Relaxed structures: Ti3CrTe8

One point defect at a time was put into Ti3CrTe8: Cr-on-Ti antisite; Te vacancy (next to 1 Cr and 2 Ti); O interstitial. The perfect cell has 24 atoms. Its lattice was held, and the atoms relaxed.

Ti3CrTe8 (R-3m), spin-polarized, relaxed in rVV10:
{"group": "R-3m", "cell": {"a": 7.598, "c": 20.485}, "sites": [["Cr", "3a", 0, 0, 0], ["Te", "6c", 0, 0, 0.2484], ["Te", "18h", 0.0043, 0.5022, 0.7502], ["Ti", "9e", 0, 0.5, 0]]}

Ti3CrTe8 (R-3m), spin-polarized, relaxed in r2SCAN+rVV10:
{"group": "R-3m", "cell": {"a": 7.519, "c": 20.567}, "sites": [["Cr", "3a", 0, 0, 0], ["Te", "6c", 0, 0, 0.25], ["Te", "18h", 0.0035, 0.5017, 0.7489], ["Ti", "9e", 0, 0.5, 0]]}

A neutral Cr-on-Ti antisite in Ti3CrTe8 (R-3m), 24-atom cell, spin-polarized, relaxed in rVV10:
{"group": "C2/m", "cell": {"a": 13.161, "b": 7.598, "c": 14.344, "beta": 107.81}, "sites": [["Cr", "2a", 0, 0, 0], ["Cr", "2c", 0, 0, 0.5], ["Cr", "2d", 0, 0.5, 0.5], ["Te", "4i", 0.1226, 0.5, 0.3745], ["Te", "4i", 0.1227, 0, 0.3747], ["Te", "4i", 0.1228, 0, 0.8748], ["Te", "4i", 0.1242, 0.5, 0.8724], ["Te", "8j", 0.1212, 0.25, 0.6226], ["Te", "8j", 0.1241, 0.2468, 0.1254], ["Ti", "2b", 0, 0.5, 0], ["Ti", "4e", 0.25, 0.25, 0], ["Ti", "4f", 0.25, 0.25, 0.5]]}

A neutral Cr-on-Ti antisite in Ti3CrTe8 (R-3m), 24-atom cell, spin-polarized, relaxed in r2SCAN+rVV10:
{"group": "C2/m", "cell": {"a": 13.023, "b": 7.519, "c": 14.382, "beta": 107.57}, "sites": [["Cr", "2a", 0, 0, 0], ["Cr", "2c", 0, 0, 0.5], ["Cr", "2d", 0, 0.5, 0.5], ["Te", "4i", 0.1235, 0.5, 0.3763], ["Te", "4i", 0.1236, 0, 0.3765], ["Te", "4i", 0.1239, 0, 0.8768], ["Te", "4i", 0.125, 0.5, 0.8748], ["Te", "8j", 0.1214, 0.25, 0.6213], ["Te", "8j", 0.1236, 0.2474, 0.1234], ["Ti", "2b", 0, 0.5, 0], ["Ti", "4e", 0.25, 0.25, 0], ["Ti", "4f", 0.25, 0.25, 0.5]]}

A neutral Te vacancy (next to 1 Cr and 2 Ti) in Ti3CrTe8 (R-3m), 24-atom cell, spin-polarized, relaxed in rVV10:
23
Lattice="3.7992 6.5804 0 3.7992 -6.5804 0 0 -4.387 -13.6566" pbc="T T T"
Te 3.806 -8.818 -11.962
Te 5.74 -5.467 -11.962
Te 1.897 -5.482 -11.917
Te 3.816 -2.203 -11.92
Te 1.852 -1.069 -8.78
Te 3.785 2.202 -8.501
Te 3.846 -4.309 -8.397
Te 5.655 -1.176 -8.397
Ti 0.207 -2.08 -6.919
Cr 3.557 -2.054 -6.888
Ti 1.905 0.861 -6.919
Ti 5.636 1.133 -6.774
Te 3.835 -6.601 -5.093
Te 1.897 -3.266 -5.059
Te 3.777 -0.01 -5.059
Te 3.814 -2.202 -1.742
Te 1.891 1.079 -1.723
Te 5.745 1.07 -1.693
Te 3.81 4.403 -1.723
Ti 1.901 -3.277 -0.006
Cr 0.037 -0.021 -0.003
Ti 3.789 -0.008 -0.006
Ti 1.912 3.283 -0.004

A neutral Te vacancy (next to 1 Cr and 2 Ti) in Ti3CrTe8 (R-3m), 24-atom cell, spin-polarized, relaxed in r2SCAN+rVV10:
23
Lattice="3.7596 6.5117 0 3.7596 -6.5117 0 0 -4.3412 -13.711" pbc="T T T"
Cr 0.017 -4.351 -13.708
Ti 1.884 -1.088 -13.707
Te 3.758 -8.712 -12.026
Te 1.87 -5.421 -12
Te 5.664 -5.41 -12.026
Te 3.766 -2.174 -11.997
Te 1.838 -1.061 -8.783
Te 3.763 2.169 -8.519
Te 3.814 -4.276 -8.417
Te 5.61 -1.165 -8.417
Ti 0.207 -2.074 -6.968
Ti 1.899 0.858 -6.968
Cr 3.551 -2.05 -6.895
Ti 5.604 1.105 -6.802
Te 3.811 -6.541 -5.163
Te 1.857 -3.241 -5.111
Te 3.735 0.013 -5.111
Te 3.764 -2.173 -1.711
Te 1.864 1.074 -1.692
Te 5.669 1.068 -1.678
Te 3.761 4.36 -1.692
Ti 1.878 -3.247 -0.001
Ti 3.752 -0.003 -0.001

A neutral O interstitial in Ti3CrTe8 (R-3m), 24-atom cell, spin-polarized, relaxed in rVV10:
25
Lattice="3.7992 6.5804 0 3.7992 -6.5804 0 0 -4.387 -13.6566" pbc="T T T"
Ti 4.008 -4.383 -13.558
Ti 2.315 -0.962 -13.568
Cr 0.173 -4.541 -13.38
Te 3.941 -8.749 -12.025
Te 2.159 -5.515 -11.778
Te 4.044 -2.249 -11.787
Te 5.83 -5.483 -11.683
Te 5.446 -0.882 -8.663
Te 1.681 -0.934 -8.494
Te 3.542 2.392 -8.534
Te 3.518 -4.096 -8.375
Ti 7.182 -1.949 -6.862
Ti 5.487 -5.346 -6.794
Cr 3.687 -1.826 -6.806
Ti 5.382 1.121 -6.832
Te 1.726 -3.059 -5.352
Te 3.545 -6.392 -5.082
Te 5.432 -3.091 -5.093
Te 3.56 0.226 -4.985
Te 4.465 4.046 -2.759
Te 4.111 -2.204 -1.595
Te 2.034 1.042 -1.503
Te 6.025 1.013 -1.511
O 3.863 4.46 -0.367
Ti 1.824 -3.087 -0.151

A neutral O interstitial in Ti3CrTe8 (R-3m), 24-atom cell, spin-polarized, relaxed in r2SCAN+rVV10:
25
Lattice="3.7596 6.5117 0 3.7596 -6.5117 0 0 -4.3412 -13.711" pbc="T T T"
Ti 3.953 -4.334 -13.613
Ti 2.28 -0.946 -13.621
Cr 0.164 -4.487 -13.459
Te 3.887 -8.64 -12.109
Te 2.127 -5.466 -11.866
Te 4.003 -2.21 -11.874
Te 5.758 -5.419 -11.77
Te 5.393 -0.883 -8.626
Te 1.67 -0.926 -8.495
Te 3.519 2.359 -8.528
Te 3.489 -4.073 -8.401
Ti 7.161 -1.943 -6.879
Ti 5.421 -5.27 -6.816
Cr 3.62 -1.852 -6.812
Ti 5.347 1.133 -6.847
Te 1.698 -3.035 -5.305
Te 3.517 -6.333 -5.13
Te 5.396 -3.066 -5.135
Te 3.529 0.219 -5.043
Te 4.416 4.019 -2.751
Te 4.062 -2.17 -1.585
Te 5.944 1.008 -1.511
Te 2.011 1.05 -1.494
O 3.819 4.402 -0.403
Ti 1.804 -3.062 -0.171
